Relaxed structures: BaAu5

One point defect at a time was put into BaAu5: Au vacancy (6-fold site); C interstitial. The perfect cell has 36 atoms. Its lattice was held, and the atoms relaxed.

BaAu5 (P6/mmm), relaxed in r2SCAN:
{"group": "P6/mmm", "cell": {"a": 5.882, "c": 4.476}, "sites": [["Au", "2c", "1/3", "2/3", 0], ["Au", "3g", 0, 0.5, 0.5], ["Ba", "1a", 0, 0, 0]]}

A neutral Au vacancy (6-fold site) in BaAu5 (P6/mmm), 36-atom cell, relaxed in r2SCAN:
{"group": "R32", "cell": {"a": 10.187, "c": 26.854}, "sites": [["Au", "3a", 0, 0, 0], ["Au", "6c", 0, 0, 0.1666], ["Au", "6c", 0, 0, 0.3335], ["Au", "9d", 0, 0.6686, 0], ["Au", "9e", 0, 0.6643, 0.5], ["Au", "18f", 0.0017, 0.8386, 0.4181], ["Au", "18f", 0.0019, 0.8335, 0.0834], ["Au", "18f", 0.0041, 0.8348, 0.2501], ["Ba", "9d", 0, 0.3335, 0], ["Ba", "9e", 0, 0.3209, 0.5]]}

A neutral Au vacancy (6-fold site) in BaAu5 (P6/mmm), 36-atom cell, relaxed in LDA:
{"group": "R32", "cell": {"a": 9.83, "c": 26.805}, "sites": [["Au", "3b", 0, 0, 0.5], ["Au", "6c", 0, 0, 0.1661], ["Au", "6c", 0, 0, 0.3334], ["Au", "9d", 0, 0.6608, 0], ["Au", "9e", 0, 0.6673, 0.5], ["Au", "18f", 0.0009, 0.837, 0.9183], ["Au", "18f", 0.0018, 0.8336, 0.5833], ["Au", "18f", 0.0032, 0.8347, 0.7502], ["Ba", "9d", 0, 0.3185, 0], ["Ba", "9e", 0, 0.3332, 0.5]]}

A neutral C interstitial in BaAu5 (P6/mmm), 36-atom cell, relaxed in r2SCAN:
37
Lattice="-8.8225 5.0937 0 0 -10.1874 0 5.8817 0 8.9512" pbc="T T T"
C -7.001 -4.027 1.611
Au -1.575 -7.496 2.211
Au -4.365 -2.509 2.246
Au -1.447 -2.48 2.207
Au -2.884 0.018 2.201
Au -7.284 2.412 2.223
Au 1.325 -7.307 2.308
Au -5.669 -5.352 2.318
Au -0.101 -4.976 2.263
Au -4.362 2.439 2.256
Ba 0.093 0.076 4.243
Au -5.84 -3.349 4.417
Au -0.124 -6.683 4.516
Ba -2.972 -5.056 4.491
Ba 2.947 -5.112 4.483
Au 0.02 -3.289 4.502
Au 2.922 -1.849 4.527
Au -2.91 -1.654 4.455
Au -2.865 1.68 4.478
Au 1.488 -7.617 6.639
Au 2.931 0.002 6.643
Au 0.014 -5.072 6.745
Au -4.413 -2.538 6.66
Au -1.494 -2.504 6.698
Au -2.892 0.026 6.687
Au -4.385 2.554 6.728
Au -1.469 2.565 6.714
Au 1.451 -2.533 6.769
Au 2.952 -8.492 8.893
Au 5.735 -6.711 8.912
Ba -2.965 -5.103 8.867
Ba 2.91 -5.051 8.938
Au -0.005 -3.362 8.941
Au 2.91 -1.669 8.932
Ba -0.01 -0.022 8.894
Au -2.923 1.717 8.936
Au 0.043 3.25 8.925

A neutral C interstitial in BaAu5 (P6/mmm), 36-atom cell, relaxed in LDA:
37
Lattice="-8.513 4.915 0 0 -9.83 0 5.6753 0 8.935" pbc="T T T"
C -6.763 -3.892 1.502
Au -1.485 -7.285 2.215
Au -4.243 -2.427 2.249
Au -1.415 -2.394 2.203
Au -2.792 0.003 2.198
Au -7.052 2.375 2.22
Au 1.336 -7.057 2.326
Au -5.443 -5.113 2.322
Au -0.128 -4.811 2.262
Au -4.225 2.329 2.252
Ba 0.08 0.057 4.243
Au -5.653 -3.239 4.434
Au -0.101 -6.464 4.507
Ba -2.853 -4.882 4.494
Ba 2.841 -4.92 4.495
Au 0.005 -3.195 4.48
Au 2.857 -1.755 4.498
Au -2.811 -1.594 4.456
Au -2.776 1.619 4.476
Au 1.426 -7.352 6.649
Au 2.836 0.008 6.641
Au 0.007 -4.894 6.722
Au -4.257 -2.441 6.676
Au -1.434 -2.418 6.685
Au 1.412 -2.428 6.702
Au -2.811 0.019 6.691
Au -4.24 2.463 6.717
Au -1.412 2.466 6.713
Ba -2.887 4.895 8.821
Au 2.835 -8.191 8.891
Au 5.585 -6.491 8.923
Ba 2.826 -4.894 8.917
Au 0.031 -3.222 8.884
Au 2.785 -1.628 8.913
Ba -0.015 0.006 8.886
Au -2.832 1.652 8.929
Au 0.036 3.186 8.926
